HfMnRuRh (F-43m)

This crystal was modelled from HfMnIrRh (F-43m) by replacing Ir by Ru.

Structure relaxed by r2SCAN in our DFT code. Relaxed separately: the hybrid HSE06 (our DFT code), PBEsol (our DFT code) and the machine-learned potential PET-OMat-S.

Computing times, on virtual CPUs of a shared AMD EPYC server
Method | k-points | One run
r2SCAN (our DFT code) | 10×10×10 | 69 s on 1 CPU
r2SCAN (VASP) | 10×10×10 | not given
PBEsol (our DFT code) | 10×10×10 | 47 s on 1 CPU
mBEEF (VASP) | 10×10×10 | not given
r2SCAN (our DFT code, second run) | 10×10×10 | 35 s on 1 CPU
HSE06 (our DFT code) | 8×8×8 | 47 s on 6 CPUs
PET-OMat-S | n/a | under 1 s on 1 CPU
PBEsol+DMFT (w2dynamics) | 16×16×16 | not given
One run is the wall time to compute the 4-atom cell from scratch, at fixed geometry with those k-points, plus any analysis of its bands, orbitals and charges, which differs between methods. DMFT's k-points and times are for primitive cells, which can have fewer atoms, and one run covers its bands and all the iterations of its loop.

r2SCAN tends to overstate a metal's moments. The formation energy's elemental references include antiferromagnetic fcc Mn. The Fermi velocity is from interpolated bands, which at times puts it 10 to 20% too low. HSE06 tends to make a metal's bands too wide and its moments too large, so a GGA is often nearer to measurement. The density of states is a broadened average over interpolated bands, and can be 20% or more from the value at the Fermi level itself. Bulk HfMnRuRh was computed with parallel spins. At its relaxed geometry under PBEsol, one antiparallel start ends within 15 meV per magnetic atom, so the true order is left open.

The crystal is cubic (F-43m). Its primitive cell in fractional coordinates:
a, b, c = 4.437, 4.437, 4.437 Å; α, β, γ = 60°, 60°, 60°
Mn 0.5 0.5 0.5
Rh 0.75 0.75 0.75
Hf 0 0 0
Ru 0.25 0.25 0.25

At 0 K, r2SCAN finds no imaginary vibration at the zone centre.

Property | r2SCAN | HSE06 | PBEsol | PET-OMat-S
Formation energy (eV/atom) | −0.635 | −0.758 | −0.397 | −0.474
Spin moment per atom (μB) | 1.08 | 1.14 | 1.04 | n/a
Volume per atom (Å³) | 15.45 | 15.61 | 15.00 | 15.50
Bulk modulus (GPa) | n/a | 188 | 202 | 173
Density of states at E_F (states/eV per atom) | 0.62 | 0.47 | 0.69 | n/a
Shear modulus (GPa) | n/a | 94 | 81 | 76
Debye temperature from elasticity (K) | n/a | 378 | 350 | 340
Highest phonon at Γ (cm⁻¹) | 209 | 220 | 201 | 190
Mean Fermi velocity (10⁵ m/s) | 2.9 | n/a | 2.4 | n/a

It has no band gap in r2SCAN. It has none in HSE06 either. Dynamical mean-field theory (PBEsol+DMFT in w2dynamics; U = 6 eV and J = 0.76 eV on Mn d; U = 4.5 eV and J = 0.67 eV on Rh d; U = 4.7 eV and J = 0.62 eV on Ru d) describes the paramagnet at 600 K. Such results depend on U and J. The paramagnet is a metal whose carriers scatter off the localised d electrons of Mn, so no mass enhancement is given. It has unscreened d moments of up to 3.9 μB.